Relaxed structures: Sr2ZnSi2O7

In Sr2ZnSi2O7, one Si atom in 8 was replaced by B, Pb or Bi. All runs used one cell of 48 atoms, in which the atoms and the lattice relaxed.

Sr2ZnSi2O7 (P-421m), relaxed in HSE06:
{"group": "P-42_1m", "cell": {"a": 8.018, "c": 5.181}, "sites": [["O", "2c", 0, 0.5, 0.8383], ["O", "4e", 0.1397, 0.3603, 0.2547], ["O", "8f", 0.0801, 0.1909, 0.8015], ["Si", "4e", 0.1384, 0.3616, 0.9463], ["Sr", "4e", 0.1663, 0.6663, 0.4929], ["Zn", "2a", 0, 0, 0]]}

Sr2ZnSi2O7 (P-421m), relaxed in PBEsol:
{"group": "P-42_1m", "cell": {"a": 7.982, "c": 5.15}, "sites": [["O", "2c", 0, 0.5, 0.8359], ["O", "4e", 0.1396, 0.3604, 0.2594], ["O", "8f", 0.0803, 0.189, 0.7982], ["Si", "4e", 0.1393, 0.3607, 0.9472], ["Sr", "4e", 0.1655, 0.6655, 0.4932], ["Zn", "2a", 0, 0, 0]]}

Sr2ZnSi2O7 (P-421m), relaxed in r2SCAN:
{"group": "P-42_1m", "cell": {"a": 8.002, "c": 5.169}, "sites": [["O", "2c", 0, 0.5, 0.8395], ["O", "4e", 0.1397, 0.3603, 0.2567], ["O", "8f", 0.0799, 0.1903, 0.8011], ["Si", "4e", 0.1388, 0.3612, 0.9471], ["Sr", "4e", 0.1655, 0.6655, 0.4931], ["Zn", "2a", 0, 0, 0]]}

B substituting for Si in Sr2ZnSi2O7 (P-421m), 1 in 8, spin-polarized, relaxed in HSE06:
48
Lattice="7.9935 -0.0132 5.1785 0.0048 7.9755 5.1505 0.0132 -7.9935 5.1785" pbc="T T T"
Sr 1.289 -2.55 2.577
O 1.133 2.857 3.899
O 3.282 -2.512 4.124
O 1.551 -0.572 4.135
O 4.066 -0.076 4.302
Si 2.901 -1.118 4.873
Si 5.108 1.089 4.873
Zn 0.047 -7.892 5.18
Zn 3.902 -4.037 5.18
Zn 0.016 0.009 5.195
Zn 3.981 3.974 5.195
Si 1.096 2.894 5.491
B 1.122 -5.112 5.662
O 0.079 -4.069 5.996
O 0.662 -6.367 6.217
O 2.377 -4.652 6.217
O 5.482 -3.344 6.162
O 7.335 -1.492 6.161
O 0.616 1.54 6.27
O 2.45 3.374 6.27
O 2.897 -1.112 6.472
O 5.102 1.093 6.472
O 2.878 6.869 6.456
Sr 2.664 -6.654 7.703
Sr 1.346 -2.718 7.748
Sr 5.343 -1.353 7.718
Sr 2.727 1.263 7.694
Sr 6.708 2.644 7.748
Sr 6.554 -5.293 7.755
O 6.953 -2.963 8.988
O 6.883 5.087 8.983
O 6.515 -7.286 9.303
O 4.575 -5.554 9.314
O 3.366 -2.507 9.308
O 1.54 -0.646 9.288
O 6.498 0.624 9.308
O 4.636 2.45 9.288
O 1.269 2.722 9.354
O 4.031 -0.04 9.478
Si 2.9 -1.128 10.036
Si 5.118 1.09 10.036
Si 6.984 -2.993 10.596
Si 6.869 5.102 10.578
O 7.969 4.001 11.186
O 5.582 -3.42 11.327
O 7.41 -1.592 11.327
O 5.114 1.099 11.634
Sr 5.369 -1.379 12.828

B substituting for Si in Sr2ZnSi2O7 (P-421m), 1 in 8, spin-polarized, relaxed in PBEsol:
48
Lattice="7.964 -0.0078 5.1206 0.0045 7.9516 5.1015 0.0078 -7.964 5.1206" pbc="T T T"
Sr 1.295 -2.637 2.604
O 1.139 2.839 3.8
O 3.322 -2.491 4.081
O 1.513 -0.611 4.075
O 4.002 -0.024 4.25
Si 2.877 -1.107 4.838
Si 5.085 1.101 4.838
Zn 0.03 -7.891 5.131
Zn 3.913 -4.008 5.131
Zn 0.009 -0.003 5.137
Zn 3.981 3.969 5.137
Si 1.111 2.867 5.405
B 1.093 -5.071 5.465
O 0.066 -4.044 5.927
O 0.665 -6.341 6.074
O 2.363 -4.643 6.074
O 5.461 -3.337 6.121
O 7.315 -1.483 6.121
O 0.627 1.511 6.195
O 2.467 3.351 6.195
O 2.881 -1.105 6.445
O 5.083 1.097 6.445
O 2.863 6.837 6.44
Sr 2.668 -6.646 7.584
Sr 5.305 -1.327 7.639
Sr 6.623 -5.281 7.725
Sr 1.32 -2.698 7.663
Sr 2.673 1.306 7.684
Sr 6.676 2.658 7.663
O 6.889 -2.911 8.873
O 6.866 5.068 8.867
O 1.183 2.795 9.138
O 6.477 -7.308 9.201
O 4.597 -5.499 9.196
O 3.347 -2.504 9.194
O 1.511 -0.648 9.193
O 6.482 0.631 9.194
O 4.626 2.467 9.193
O 4.004 -0.026 9.397
Si 2.877 -1.132 9.953
Si 5.11 1.101 9.953
Si 6.931 -2.953 10.486
Si 6.848 5.087 10.472
O 7.955 3.979 11.069
O 5.536 -3.391 11.246
O 7.369 -1.558 11.246
O 5.106 1.107 11.561
Sr 5.33 -1.352 12.722

B substituting for Si in Sr2ZnSi2O7 (P-421m), 1 in 8, spin-polarized, relaxed in r2SCAN:
48
Lattice="7.9803 -0.0109 5.153 0.0021 7.9674 5.1329 0.0109 -7.9803 5.153" pbc="T T T"
Sr 1.29 -2.594 2.589
O 1.135 2.849 3.858
O 3.306 -2.497 4.106
O 1.534 -0.59 4.116
O 4.033 -0.048 4.29
Si 2.891 -1.113 4.86
Si 5.098 1.094 4.86
Zn 0.039 -7.894 5.152
Zn 3.91 -4.024 5.152
Zn 0.012 0.005 5.173
Zn 3.98 3.973 5.173
Si 1.1 2.884 5.454
B 1.108 -5.093 5.577
O 0.07 -4.054 5.96
O 0.659 -6.356 6.149
O 2.371 -4.643 6.149
O 5.475 -3.344 6.138
O 7.329 -1.491 6.138
O 0.617 1.532 6.235
O 2.453 3.368 6.235
O 2.89 -1.111 6.46
O 5.096 1.095 6.46
O 2.867 6.859 6.451
Sr 2.67 -6.655 7.652
Sr 6.589 -5.285 7.742
Sr 1.329 -2.707 7.715
Sr 5.324 -1.339 7.686
Sr 2.706 1.279 7.69
Sr 6.692 2.656 7.715
O 6.922 -2.937 8.941
O 6.873 5.081 8.936
O 6.493 -7.301 9.259
O 4.585 -5.529 9.269
O 3.358 -2.502 9.267
O 1.528 -0.644 9.25
O 6.487 0.627 9.267
O 4.629 2.456 9.25
O 1.233 2.752 9.268
O 4.017 -0.032 9.455
Si 2.888 -1.127 10.004
Si 5.112 1.097 10.004
Si 6.957 -2.973 10.549
Si 6.857 5.097 10.533
O 7.961 3.993 11.126
O 5.56 -3.406 11.29
O 7.391 -1.576 11.29
O 5.106 1.107 11.604
Sr 5.344 -1.36 12.785

Pb substituting for Si in Sr2ZnSi2O7 (P-421m), 1 in 8, relaxed in PBEsol:
48
Lattice="8.0188 0.0069 5.2383 0.0026 8.0231 5.245 -0.0069 -8.0188 5.2383" pbc="T T T"
O 0.564 1.262 1.336
Sr 1.328 -2.621 2.587
Sr 2.686 1.327 2.711
O 1.079 2.934 3.862
O 3.309 -2.537 4.231
O 1.544 -0.628 4.191
O 4.062 -0.049 4.411
Si 2.896 -1.134 4.975
Si 5.147 1.117 4.975
Pb 1.236 -5.249 5.349
Zn 4.09 -3.972 5.294
Zn 7.985 -0.077 5.294
Si 1.112 2.901 5.472
O 0.008 4.005 6.077
O 0.663 1.502 6.193
O 2.511 3.35 6.193
O 5.565 -3.367 6.355
O 7.38 -1.553 6.355
O 2.744 -4.57 6.575
O 2.882 -1.111 6.584
O 5.124 1.131 6.584
O 2.918 6.909 6.573
Sr 2.737 1.276 7.634
Sr 6.627 -5.334 7.825
Sr 1.328 -2.672 7.924
Sr 5.357 -1.344 7.88
Sr 6.685 2.684 7.924
O 1.087 2.926 8.61
O 6.902 -2.889 9.185
O 6.85 5.188 9.181
O 4.634 -5.55 9.43
O 3.363 -2.448 9.414
O 6.461 0.65 9.414
O 6.543 -7.315 9.469
O 1.495 -0.613 9.463
O 4.626 2.518 9.463
O 3.97 0.043 9.599
Si 2.888 -1.086 10.201
Si 5.099 1.125 10.201
Zn 4.008 -3.986 10.426
Zn 7.999 0.005 10.426
Si 6.856 -2.843 10.799
Si 6.908 5.131 10.785
O 7.92 -3.907 11.5
O 5.443 -3.284 11.518
O 7.296 -1.43 11.518
O 5.122 1.101 11.811
Sr 5.32 -1.307 13.043

Pb substituting for Si in Sr2ZnSi2O7 (P-421m), 1 in 8, relaxed in r2SCAN:
48
Lattice="8.0392 0.006 5.2529 0.0022 8.043 5.2588 -0.006 -8.0392 5.2529" pbc="T T T"
O 0.562 1.266 1.333
Sr 1.33 -2.628 2.594
Sr 2.695 1.328 2.722
O 1.083 2.94 3.884
O 1.561 -0.628 4.22
O 3.32 -2.532 4.255
O 4.075 -0.052 4.442
Si 2.909 -1.134 4.99
Si 5.157 1.113 4.99
Zn 4.102 -3.98 5.306
Zn 8.003 -0.079 5.306
Pb 1.244 -5.267 5.368
Si 1.111 2.912 5.487
O 0.009 4.014 6.075
O 0.661 1.517 6.196
O 2.505 3.361 6.196
O 5.589 -3.377 6.354
O 7.399 -1.566 6.354
O 2.75 -4.578 6.586
O 2.892 -1.117 6.592
O 5.14 1.13 6.592
O 2.922 6.929 6.578
Sr 2.742 1.28 7.658
Sr 6.644 -5.347 7.846
Sr 1.329 -2.678 7.944
Sr 5.368 -1.345 7.898
Sr 6.701 2.694 7.944
O 1.089 2.933 8.646
O 6.919 -2.896 9.22
O 6.868 5.2 9.217
O 6.549 -7.337 9.508
O 4.645 -5.577 9.473
O 3.368 -2.447 9.455
O 1.511 -0.607 9.503
O 6.469 0.655 9.455
O 4.629 2.511 9.503
O 3.983 0.039 9.644
Si 2.899 -1.085 10.228
Si 5.108 1.123 10.228
Zn 4.016 -3.997 10.455
Zn 8.02 0.006 10.455
Si 6.879 -2.856 10.828
Si 6.932 5.136 10.814
O 7.943 -3.921 11.509
O 5.468 -3.294 11.533
O 7.317 -1.446 11.533
O 5.133 1.106 11.831
Sr 5.333 -1.311 13.078

Bi substituting for Si in Sr2ZnSi2O7 (P-421m), 1 in 8, spin-polarized, relaxed in HSE06:
48
Lattice="8.0567 0.0158 5.2958 0.0293 8.0432 5.2749 -0.0158 -8.0567 5.2958" pbc="T T T"
O 0.519 1.284 1.379
Sr 1.322 -2.611 2.613
Sr 2.697 1.34 2.785
O 1.091 2.945 3.909
O 1.576 -0.622 4.246
O 3.325 -2.534 4.299
O 4.091 -0.054 4.468
Si 2.92 -1.13 5.019
Si 5.167 1.116 5.019
Bi 1.319 -5.355 5.403
Zn 4.105 -3.971 5.376
Zn 8.007 -0.069 5.376
Si 1.121 2.915 5.509
O 0.023 4.013 6.096
O 0.68 1.513 6.205
O 2.523 3.356 6.205
O 5.601 -3.368 6.409
O 7.404 -1.564 6.409
O 2.892 -1.101 6.62
O 5.138 1.145 6.62
O 2.964 6.928 6.599
O 2.736 -4.539 6.675
Sr 2.74 1.296 7.674
Sr 6.632 -5.343 7.909
Sr 1.354 -2.691 7.99
Sr 5.383 -1.347 7.962
Sr 6.727 2.682 7.99
O 1.029 3.008 8.655
O 6.911 -2.875 9.287
O 6.897 5.212 9.286
O 4.643 -5.597 9.542
O 3.407 -2.442 9.523
O 6.478 0.629 9.523
O 6.554 -7.345 9.595
O 1.515 -0.644 9.586
O 4.681 2.521 9.586
O 3.975 0.061 9.704
Si 2.918 -1.088 10.294
Si 5.125 1.118 10.294
Zn 4.044 -4 10.537
Zn 8.036 -0.008 10.537
Si 6.929 -2.893 10.888
Si 6.966 5.143 10.881
O 8.023 -3.987 11.5
O 5.539 -3.351 11.619
O 7.387 -1.503 11.619
O 5.165 1.088 11.895
Sr 5.376 -1.34 13.153

Bi substituting for Si in Sr2ZnSi2O7 (P-421m), 1 in 8, spin-polarized, relaxed in PBEsol:
48
Lattice="8.0176 0.0176 5.2598 0.0307 8.0046 5.2397 -0.0176 -8.0176 5.2598" pbc="T T T"
O 0.51 1.257 1.403
Sr 1.304 -2.604 2.597
Sr 2.693 1.325 2.769
O 1.085 2.932 3.864
O 3.297 -2.541 4.248
O 1.557 -0.614 4.202
O 4.081 -0.064 4.428
Si 2.9 -1.135 4.99
Si 5.153 1.118 4.99
Zn 4.075 -3.952 5.34
Zn 7.969 -0.057 5.34
Bi 1.331 -5.348 5.362
Si 1.123 2.895 5.473
O 0.021 3.996 6.071
O 0.677 1.491 6.186
O 2.527 3.34 6.186
O 5.555 -3.344 6.377
O 7.362 -1.537 6.377
O 2.882 -1.102 6.6
O 5.12 1.136 6.6
O 2.952 6.903 6.579
O 2.743 -4.51 6.663
Sr 2.733 1.285 7.631
Sr 6.604 -5.304 7.857
Sr 1.334 -2.681 7.935
Sr 5.346 -1.329 7.9
Sr 6.699 2.684 7.935
O 1.033 2.985 8.582
O 6.883 -2.865 9.192
O 6.868 5.185 9.192
O 3.381 -2.445 9.442
O 6.462 0.637 9.442
O 6.541 -7.297 9.507
O 4.614 -5.557 9.462
O 1.494 -0.63 9.501
O 4.647 2.524 9.501
O 3.959 0.058 9.62
Si 2.896 -1.086 10.229
Si 5.104 1.122 10.229
Zn 4.021 -3.98 10.462
Zn 7.997 -0.003 10.462
Si 6.893 -2.875 10.804
Si 6.924 5.129 10.798
O 7.985 -3.968 11.439
O 5.498 -3.333 11.549
O 7.351 -1.48 11.549
O 5.132 1.083 11.839
Sr 5.343 -1.326 13.057

Bi substituting for Si in Sr2ZnSi2O7 (P-421m), 1 in 8, spin-polarized, relaxed in r2SCAN:
48
Lattice="8.0395 0.0172 5.2819 0.0331 8.0236 5.2574 -0.0172 -8.0395 5.2819" pbc="T T T"
O 0.504 1.266 1.396
Sr 1.309 -2.607 2.607
Sr 2.701 1.327 2.777
O 1.092 2.936 3.892
O 1.57 -0.621 4.237
O 3.321 -2.533 4.275
O 4.086 -0.058 4.463
Si 2.914 -1.135 5.01
Si 5.163 1.114 5.01
Bi 1.338 -5.366 5.388
Zn 4.089 -3.96 5.36
Zn 7.988 -0.061 5.36
Si 1.124 2.904 5.494
O 0.025 4.004 6.077
O 0.678 1.504 6.196
O 2.525 3.351 6.196
O 5.582 -3.358 6.386
O 7.387 -1.553 6.386
O 2.894 -1.111 6.613
O 5.139 1.135 6.613
O 2.957 6.924 6.589
O 2.745 -4.515 6.678
Sr 2.741 1.288 7.665
Sr 6.618 -5.32 7.889
Sr 5.361 -1.333 7.928
Sr 1.336 -2.687 7.966
Sr 6.716 2.692 7.966
O 1.032 2.996 8.627
O 6.899 -2.87 9.243
O 6.892 5.194 9.242
O 4.632 -5.582 9.519
O 3.389 -2.445 9.497
O 6.474 0.639 9.497
O 6.544 -7.332 9.557
O 1.513 -0.624 9.55
O 4.653 2.516 9.55
O 3.977 0.051 9.675
Si 2.909 -1.086 10.267
Si 5.115 1.119 10.267
Zn 4.033 -3.992 10.506
Zn 8.02 -0.005 10.506
Si 6.918 -2.889 10.847
Si 6.952 5.133 10.84
O 8.011 -3.983 11.459
O 5.527 -3.348 11.583
O 7.377 -1.499 11.583
O 5.143 1.088 11.87
Sr 5.361 -1.333 13.114
